Relaxed structures: In5Ga3Te2Se6

In In5Ga3Te2Se6, one In atom in 10 (site 1 of 5) was replaced by Cd, Sn or Pb. All runs used one cell of 32 atoms, in which the atoms and the lattice relaxed.

Cd substituting for In (site 1 of 5) in In5Ga3Te2Se6 (P1), 1 in 10, relaxed in r2SCAN+D3(BJ):
32
Lattice="0.0279 -8.0556 0.004 8.3648 -2.0417 0.0478 -1.7214 -4.0283 13.7811" pbc="T T T"
Ga 8.299 -6.062 0.061
Se 4.285 -8.061 0.752
Se 4.267 -4.084 0.75
Se 0.902 -6.026 1.153
Se 0.895 -2.009 1.153
In 5.382 -8.071 3.108
In 5.368 -4.059 3.105
Ga -0.37 -6.027 3.259
Ga -0.384 -2.015 3.256
Se 4.017 -10.096 4.118
Se 3.998 -6.068 4.149
Te 0.784 -8.045 4.545
Te 0.775 -4.016 4.561
In 4.853 -10.094 6.602
In 4.834 -6.065 6.625
In -0.778 -8.049 6.919
In -0.794 -4.02 6.929
Se 3.452 -8.093 7.594
Se 3.437 -4.046 7.593
Se 0.241 -10.054 8.304
Se 0.226 -6.034 8.299
Ga 4.291 -12.13 9.909
Ga 4.276 -8.063 9.907
In 6.877 -12.119 10.388
In 6.862 -8.066 10.383
Te 2.952 -10.102 10.936
Te 2.921 -6.072 10.918
Se -0.462 -8.045 11.724
Se -0.441 -4.019 11.721
In 3.958 -10.095 13.588
Cd 3.928 -6.069 13.557
Ga 6.502 -6.067 13.802

Cd substituting for In (site 1 of 5) in In5Ga3Te2Se6 (P1), 1 in 10, relaxed in rVV10:
32
Lattice="0.0192 -8.2462 0.001 8.3233 -2.0811 -0.0019 -1.8001 -4.1206 14.0947" pbc="T T T"
Ga 8.299 -6.199 0.036
Se 4.187 -8.239 0.713
Se 4.174 -4.175 0.712
Se 0.968 -6.171 1.198
Se 0.967 -2.062 1.198
In 5.299 -8.255 3.124
In 5.291 -4.144 3.12
Ga -0.358 -6.17 3.331
Ga -0.365 -2.063 3.328
Se 3.902 -10.326 4.152
Se 3.892 -6.201 4.183
Te 0.801 -8.237 4.66
Te 0.793 -4.114 4.681
In 4.736 -10.326 6.698
In 4.722 -6.2 6.722
In -0.801 -8.24 7.07
In -0.814 -4.116 7.085
Se 3.323 -8.275 7.727
Se 3.312 -4.133 7.73
Se 0.223 -10.293 8.488
Se 0.211 -6.18 8.485
Ga 4.173 -12.405 10.104
Ga 4.16 -8.245 10.102
In 6.81 -12.396 10.596
In 6.798 -8.246 10.593
Te 2.801 -10.329 11.145
Te 2.776 -6.204 11.127
Se -0.463 -8.236 12.006
Se -0.442 -4.116 12.004
Cd 3.768 -6.202 13.823
In 3.827 -10.323 13.851
Ga 6.389 -6.2 14.083

Sn substituting for In (site 1 of 5) in In5Ga3Te2Se6 (P1), 1 in 10, relaxed in r2SCAN+D3(BJ):
32
Lattice="-0.0059 -8.0479 0.0002 8.509 -2.0058 0.1463 -1.6052 -4.0254 13.6819" pbc="T T T"
Ga 8.452 -6.034 0.148
Ga 0.013 -8.038 0.194
Se 4.449 -8.087 0.784
Se 4.438 -3.997 0.786
Se 1.004 -5.925 1.179
Se 0.984 -2.116 1.171
In 5.597 -8.065 3.185
In 5.588 -4.005 3.186
Ga -0.306 -6.012 3.26
Ga -0.315 -2.035 3.258
Se 4.139 -10.054 4.137
Se 4.148 -6.037 4.099
Te 0.828 -8.051 4.523
Te 0.837 -4.021 4.58
In 4.979 -10.061 6.63
In 4.955 -6.027 6.61
In -0.792 -8.052 6.874
In 7.69 -6.027 7.024
Se 3.55 -8.051 7.583
Se 3.543 -4.011 7.589
Se 0.206 -10.069 8.261
Se 0.197 -6.029 8.259
Ga 4.376 -12.086 9.893
Ga 4.373 -8.019 9.893
In 6.959 -12.091 10.415
In 6.954 -8.013 10.423
Te 2.879 -6.025 10.801
Te 3.032 -10.054 10.936
Se -0.435 -8.048 11.571
Se -0.451 -4.022 11.658
Sn 4.248 -6.05 13.389
In 4.25 -10.063 13.491

Sn substituting for In (site 1 of 5) in In5Ga3Te2Se6 (P1), 1 in 10, relaxed in rVV10:
32
Lattice="0.0074 -8.2457 0.0036 8.4376 -2.0692 0.0428 -1.7582 -4.1274 14.0343" pbc="T T T"
Ga 0.099 -8.243 0.119
Ga 8.417 -6.197 0.073
Se 4.271 -8.233 0.735
Se 4.271 -4.144 0.724
Se 1.04 -6.08 1.246
Se 1.027 -2.162 1.238
In 5.434 -8.252 3.192
In 5.429 -4.126 3.184
Ga -0.344 -2.08 3.348
Ga -0.338 -6.163 3.353
Se 3.968 -6.19 4.146
Se 3.974 -10.314 4.153
Te 0.825 -8.244 4.649
Te 0.817 -4.118 4.701
In 4.818 -10.318 6.711
In 4.8 -6.187 6.712
In -0.825 -8.254 7.042
In -0.847 -4.127 7.063
Se 3.375 -8.261 7.715
Se 3.362 -4.123 7.718
Se 0.203 -10.308 8.464
Se 0.197 -6.191 8.46
Ga 4.241 -12.378 10.077
Ga 4.236 -8.258 10.075
In 6.878 -12.389 10.579
In 6.87 -8.251 10.58
Te 2.745 -6.197 11.026
Te 2.836 -10.32 11.131
Se -0.464 -8.249 11.927
Se -0.44 -4.126 11.909
Sn 3.951 -6.191 13.722
In 4.009 -10.315 13.768

Pb substituting for In (site 1 of 5) in In5Ga3Te2Se6 (P1), 1 in 10, relaxed in r2SCAN+D3(BJ):
32
Lattice="0.0051 -8.061 -0.0011 8.5288 -2.0203 0.0961 -1.6865 -4.0275 13.7661" pbc="T T T"
Ga 0.107 -8.06 0.09
Ga 8.444 -6.051 0.094
Se 4.339 -7.971 0.819
Se 4.337 -4.122 0.811
Se 0.959 -5.946 1.199
Se 0.963 -2.112 1.195
In 5.528 -8.048 3.175
In 5.529 -4.046 3.167
Ga -0.385 -6.025 3.272
Ga -0.383 -2.031 3.266
Se 4.123 -10.081 4.123
Se 4.118 -6.045 4.177
Te 0.779 -8.059 4.528
Te 0.769 -4.026 4.586
In 4.979 -10.085 6.609
In 4.956 -6.041 6.663
In -0.813 -8.069 6.895
In -0.833 -4.021 6.929
Se 3.565 -8.086 7.603
Se 3.549 -4.011 7.609
Se 0.21 -10.068 8.296
Se 0.191 -6.05 8.28
Ga 4.397 -12.102 9.911
Ga 4.397 -8.06 9.911
In 6.986 -12.102 10.401
In 6.983 -8.058 10.403
Te 2.915 -6.053 10.778
Te 3.045 -10.081 10.963
Se -0.48 -8.059 11.681
Se -0.431 -4.028 11.665
Pb 4.112 -6.044 13.517
In 4.149 -10.073 13.579

Pb substituting for In (site 1 of 5) in In5Ga3Te2Se6 (P1), 1 in 10, relaxed in rVV10:
32
Lattice="0.008 -8.2554 0.0011 8.4517 -2.0722 0.0331 -1.7758 -4.1278 14.0763" pbc="T T T"
Ga 8.406 -6.2 0.047
Ga 0.203 -8.253 0.091
Se 4.22 -8.175 0.766
Se 4.215 -4.22 0.759
Se 1.027 -6.074 1.259
Se 1.03 -2.175 1.251
In 5.407 -8.248 3.191
In 5.407 -4.145 3.18
Ga -0.377 -6.172 3.361
Ga -0.374 -2.079 3.352
Se 3.973 -10.329 4.155
Se 3.969 -6.194 4.203
Te 0.805 -8.253 4.648
Te 0.79 -4.123 4.705
In 4.827 -10.331 6.706
In 4.81 -6.192 6.752
In -0.834 -8.264 7.048
In -0.851 -4.12 7.086
Se 3.395 -8.28 7.73
Se 3.379 -4.116 7.735
Se 0.207 -10.309 8.479
Se 0.188 -6.2 8.462
Ga 4.252 -12.395 10.096
Ga 4.25 -8.264 10.095
In 6.894 -12.396 10.587
In 6.889 -8.262 10.587
Te 2.754 -6.205 11.007
Te 2.861 -10.329 11.157
Se -0.4 -4.127 11.91
Se -0.479 -8.255 11.967
In 3.971 -10.321 13.827
Pb 3.96 -6.198 13.789
